Mn6OsPtN2 (P4/mmm)

Mn6OsPtN2 was modelled from Mn6RuPtN2 (P4/mmm; itself made from Mn3IrN by substitution) by replacing Ru by Os.

Structure relaxed by PBE in the program VASP. Relaxed separately: the machine-learned potential PET-OMat-S.

Computing times, on virtual CPUs of a shared server
Method | k-points | One run
PBE (VASP) | 8×8×4 | 89 s on 16 CPUs
LAK (VASP) | 8×8×4 | 5.3 min on 8 CPUs
PET-OMat-S | n/a | under 1 s on 1 CPU
One run is the wall time to compute the 10-atom cell from scratch, at fixed geometry with those k-points, plus any analysis of its bands, orbitals and charges, which differs between methods.

The formation energy's elemental references include antiferromagnetic fcc Mn. The spins were started parallel, and another order may lie lower.

{"space_group": "P4/mmm (No. 123)", "abc_angstrom": [3.869, 3.869, 7.768], "angles": [90, 90, 90], "sites": [["N", "2h", 0.5, 0.5, 0.2499], ["Mn", "1c", 0.5, 0.5, 0], ["Mn", "4i", 0, 0.5, 0.2287], ["Mn", "1d", 0.5, 0.5, 0.5], ["Os", "1a", 0, 0, 0], ["Pt", "1b", 0, 0, 0.5]]}

Property | Method and value
Formation energy (eV/atom) | PET-OMat-S gives −0.282
Volume per atom (Å³) | PET-OMat-S gives 11.53
Bulk modulus (GPa) | PET-OMat-S gives 131

At 0 K, PET-OMat-S finds no imaginary vibration in a supercell of 40 atoms.